Crystal record: Sr2HfZrP4 (Imma)

This crystal was modelled from Sr2HfZrP4 (P2/m) by rearranging the Sr and Zr atoms into a pattern of space group C2/m.

r2SCAN: meta-GGA DFT (VASP), gave the structure
PBEsol: plane-wave DFT (VASP), relaxed for itself
MACE-MPA-0: machine-learned potential, relaxed for itself

Computing times, on virtual CPUs of a shared Intel Xeon server
Method | k-points | One run
r2SCAN (VASP) | 5×5×5 | not given
r2SCAN (GPAW) | 5×5×5 | 41 min on 8 CPUs
PBEsol (VASP) | 5×5×5 | not given
HSE06 (VASP) | 3×3×3 | not given
MACE-MPA-0 | n/a | under 1 s on 1 CPU
One run is the wall time to compute the 16-atom cell from scratch, at fixed geometry with those k-points, plus any analysis of its bands, orbitals and charges, which differs between methods.

The formation energy's elemental references include orthorhombic P.

The crystal is orthorhombic (Imma). Its primitive cell in extended XYZ format, in Å:
16
Lattice="0 -7.8864 0 6.9731 -3.9432 0.0341 -2.2935 3.9432 6.5852" pbc="T T T"
P -0.091 0 4.787
P -0.149 -3.943 4.703
P 4.77 -7.886 1.833
P 4.829 -3.943 1.916
P 1.031 -5.915 1.753
P 1.031 -1.972 1.753
P 3.649 -5.915 4.866
P 3.649 -1.972 4.866
Sr 0 0 0
Sr 3.487 -5.915 0.017
Sr 3.487 -1.972 0.017
Sr 2.34 -3.943 3.31
Zr 0 -3.943 0
Zr 2.34 0 3.31
Hf -1.147 1.972 3.293
Hf -1.147 -1.972 3.293

Sr has 6 P at 2.83 to 3.05 Å; Hf has 6 P at 2.62 to 2.69 Å; Zr has 6 P at 2.83 to 2.84 Å.

Property | r2SCAN | PBEsol | MACE-MPA-0
Formation energy (eV/atom) | −1.248 | −1.103 | −1.070
Volume per atom (Å³) | 22.67 | 21.82 | 22.99
Bulk modulus (GPa) | n/a | n/a | 79

It has no band gap in r2SCAN.

At 0 K, MACE-MPA-0 finds no imaginary vibration at the zone centre. In r2SCAN another ordering, of space group P2/m, lies 166 meV/atom lower.